Crystal record: Cd2Hg2S3Te (Pm)

This crystal was derived from Cd2Hg2Se3Te (Pm; itself made from CdSe by substitution) by replacing Se by S.

How was it computed?
Structure relaxed by r2SCAN in our DFT code. Also run on that structure: the hybrid HSE06 (PySCF). Relaxed separately: PBEsol (our DFT code).

Computing times, on virtual CPUs of a shared Intel Xeon server
Method | k-points | One run
r2SCAN (our DFT code) | 3×5×3 | 87 s on 1 CPU
PBEsol (our DFT code) | 3×5×3 | 45 s on 1 CPU
r2SCAN+D3(BJ) (GPAW) | 3×5×3 | not given
HSE06 (PySCF) | 2×3×2 | not given
B3PW91 (PySCF) | 2×3×2 | not given
One run is the wall time to compute the 8-atom cell from scratch, at fixed geometry with those k-points, plus any analysis of its bands, orbitals and charges, which differs between methods.

Spin-orbit coupling is left out of the properties listed below, though the crystal holds Hg and Te. The formation energy's elemental references include the S8 molecule. A review of the runs doubts the band gap from B3PW91 (PySCF), as the run may have ended in a false, metastable or unconverged electronic or spin state.

What does the calculation predict?
Property | Method and value
Band gap (eV) | r2SCAN gives 0.10, HSE06 gives 0.32, PBEsol gives 0.00
Formation energy (eV/atom) | r2SCAN gives −0.469, PBEsol gives −0.360
Volume per atom (Å³) | r2SCAN gives 27.90, PBEsol gives 27.16
Bulk modulus (GPa) | PBEsol gives 54
Shear modulus (GPa) | PBEsol gives 14
Debye temperature from elasticity (K) | PBEsol gives 165

The r2SCAN gap is so narrow that the bands may be crossed or inverted. The force field Stillinger-Weber disagrees on the Debye temperature from elasticity, giving 225 K.

What is known of its stability?
At 0 K, r2SCAN finds no imaginary vibration at the zone centre.

Where are the atoms?
data_Cd2Hg2S3Te
_symmetry_space_group_name_H-M 'Pm'
_symmetry_Int_Tables_number 6
_cell_length_a 7.004
_cell_length_b 4.298
_cell_length_c 7.415
_cell_angle_alpha 90
_cell_angle_beta 90.11
_cell_angle_gamma 90
loop_
_atom_site_label
_atom_site_fract_x
_atom_site_fract_y
_atom_site_fract_z
S1 0.1161 0.5 0.1775
S2 0.1209 0 0.6611
S3 0.6242 0 0.3272
Cd1 0.0387 0.5 0.8367
Cd2 0.9916 0 0.3344
Te1 0.634 0.5 0.836
Hg1 0.4839 0.5 0.1835
Hg2 0.4871 0 0.6436